Computed properties of SnHg2STe2 (C2/m)

This crystal was built from SnGe2STe2 (Imm2; itself made from GeTe by substitution) by replacing Ge by Pb, then rearranging the Pb and Sn atoms into a pattern of space group C2/m, then replacing Pb by Hg.

How was it computed?
The geometry is from r2SCAN (VASP, 450 eV cutoff) under symmetry constraints. Single-point runs followed with the hybrid HSE06 (VASP). Values from PBEsol (VASP) and the machine-learned potential MACE-MPA-0 follow a separate relaxation.

Computing times, on virtual CPUs of a shared Intel Xeon server
Method | k-points | One run
r2SCAN (VASP) | 5×5×5 | not given
r2SCAN (GPAW) | 5×5×5 | 6.5 min on 8 CPUs
PBEsol (VASP) | 5×5×5 | not given
MS0 (VASP) | 5×5×5 | not given
HSE06 (VASP) | 6×6×6 | not given
MACE-MPA-0 | n/a | under 1 s on 1 CPU
One run is the wall time to compute the 12-atom cell from scratch, at fixed geometry with those k-points, plus any analysis of its bands, orbitals and charges, which differs between methods. HSE06 (VASP) takes its exact exchange from every second k-point along each axis.

A machine-learned potential finds that this structure, once disturbed, distorts and gains at least 19 meV per atom. The formation energy's elemental references include the S8 molecule. HSE06 tends to make a metal's bands too wide and its moments too large, so a GGA is often nearer to measurement. The density of states is a broadened average over interpolated bands, and can be 20% or more from the value at the Fermi level itself.

Where are the atoms?
data_SnHg2STe2
_symmetry_space_group_name_H-M 'C2/m'
_symmetry_Int_Tables_number 12
_cell_length_a 7.424
_cell_length_b 12.722
_cell_length_c 7.398
_cell_angle_alpha 90
_cell_angle_beta 108.17
_cell_angle_gamma 90
loop_
_atom_site_label
_atom_site_fract_x
_atom_site_fract_y
_atom_site_fract_z
S1 0.2883 0 0.2854
Hg1 0 0 0.5
Hg2 0 0.5 0
Hg3 0 0.1619 0
Sn1 0 0.3566 0.5
Te1 0.2584 0.3396 0.2457

What is known of its stability?
At 0 K, MACE-MPA-0 finds a vibration that is very soft or unstable.

What does the calculation predict?
Property | r2SCAN | HSE06 | PBEsol | MACE-MPA-0
Formation energy (eV/atom) | −0.168 | n/a | −0.169 | −0.150
Volume per atom (Å³) | 27.66 | n/a | 26.25 | 29.40
Density of states within 0.4 eV of E_F (states/eV per atom) | 0.29 | 0.23 | 0.32 | n/a

It has no band gap in r2SCAN. It has none in HSE06 either.